Relaxed structures: BeMg2SSe2

Superlattices of BeMg2SSe2 and BeCd2SSe2 were built with (100) interfaces. Each has n planes of Mg and then n of Cd, and n was varied. Indices refer to the conventional cell of the ordered crystal (Imm2). On the tetragonal axes of the simpler crystal in which S and Se aren't told apart, (100) is of the type {100}. Each stands free: its atoms and lattice relaxed, so the two kinds of layer share one in-plane lattice. The two pure crystals are given unstrained, in the same structure.

BeMg2SSe2 (Imm2), relaxed in HSE06 (VASP):
{"group": "Imm2", "cell": {"a": 3.866, "b": 3.915, "c": 17.239}, "sites": [["Be", "2a", 0, 0, 0.3282], ["Mg", "2a", 0, 0, 0.6804], ["Mg", "2a", 0, 0, 0.993], ["S", "2b", 0, 0.5, 0.7651], ["Se", "2b", 0, 0.5, 0.0858], ["Se", "2b", 0, 0.5, 0.3975]]}

BeMgCdSSe2 (Pmm2), 1 + 1 superlattice, relaxed in PBEsol (VASP):
{"group": "Pmm2", "cell": {"a": 3.884, "b": 3.943, "c": 17.435}, "sites": [["Be", "1a", 0, 0, 0.6722], ["Be", "1d", 0.5, 0.5, 0.1715], ["Cd", "1a", 0, 0, 0.0057], ["Cd", "1a", 0, 0, 0.3206], ["Mg", "1d", 0.5, 0.5, 0.5107], ["Mg", "1d", 0.5, 0.5, 0.8162], ["S", "1b", 0, 0.5, 0.231], ["S", "1c", 0.5, 0, 0.733], ["Se", "1b", 0, 0.5, 0.6048], ["Se", "1b", 0, 0.5, 0.9087], ["Se", "1c", 0.5, 0, 0.1055], ["Se", "1c", 0.5, 0, 0.42]]}

BeMgCdSSe2 (Pmm2), 1 + 1 superlattice, relaxed in r2SCAN (VASP):
{"group": "Pmm2", "cell": {"a": 3.908, "b": 3.962, "c": 17.511}, "sites": [["Be", "1a", 0, 0, 0.672], ["Be", "1d", 0.5, 0.5, 0.1713], ["Cd", "1a", 0, 0, 0.0047], ["Cd", "1a", 0, 0, 0.3219], ["Mg", "1d", 0.5, 0.5, 0.5113], ["Mg", "1d", 0.5, 0.5, 0.8158], ["S", "1b", 0, 0.5, 0.2316], ["S", "1c", 0.5, 0, 0.7337], ["Se", "1b", 0, 0.5, 0.6041], ["Se", "1b", 0, 0.5, 0.907], ["Se", "1c", 0.5, 0, 0.1048], ["Se", "1c", 0.5, 0, 0.4217]]}

BeMgCdSSe2 (Pmn21), 2 + 2 superlattice, relaxed in PBEsol (VASP):
{"group": "Pmn2_1", "cell": {"a": 3.94, "b": 7.746, "c": 17.472}, "sites": [["Be", "2a", 0, 0.3781, 0.3284], ["Be", "2a", 0, 0.8742, 0.3279], ["Cd", "2a", 0, 0.8722, 0.6811], ["Cd", "2a", 0, 0.8741, 0.9904], ["Mg", "2a", 0, 0.3739, 0.9931], ["Mg", "2a", 0, 0.3777, 0.6821], ["S", "2a", 0, 0.127, 0.2708], ["S", "2a", 0, 0.6251, 0.2653], ["Se", "2a", 0, 0.1312, 0.5876], ["Se", "2a", 0, 0.1314, 0.8948], ["Se", "2a", 0, 0.6164, 0.8949], ["Se", "2a", 0, 0.618, 0.5836]]}

BeMgCdSSe2 (Pmn21), 2 + 2 superlattice, relaxed in r2SCAN (VASP):
{"group": "Pmn2_1", "cell": {"a": 3.96, "b": 7.809, "c": 17.526}, "sites": [["Be", "2a", 0, 0.3784, 0.3287], ["Be", "2a", 0, 0.8731, 0.3281], ["Cd", "2a", 0, 0.8714, 0.6809], ["Cd", "2a", 0, 0.8743, 0.9905], ["Mg", "2a", 0, 0.3745, 0.9932], ["Mg", "2a", 0, 0.3783, 0.6812], ["S", "2a", 0, 0.1269, 0.2712], ["S", "2a", 0, 0.6242, 0.2638], ["Se", "2a", 0, 0.1316, 0.5884], ["Se", "2a", 0, 0.133, 0.8955], ["Se", "2a", 0, 0.6157, 0.8957], ["Se", "2a", 0, 0.6177, 0.5829]]}

BeCd2SSe2 (Imm2), relaxed in HSE06 (VASP):
{"group": "Imm2", "cell": {"a": 3.938, "b": 3.998, "c": 17.816}, "sites": [["Be", "2b", 0, 0.5, 0.3286], ["Cd", "2b", 0, 0.5, 0.6823], ["Cd", "2b", 0, 0.5, 0.9905], ["S", "2a", 0, 0, 0.7703], ["Se", "2a", 0, 0, 0.0854], ["Se", "2a", 0, 0, 0.3929]]}
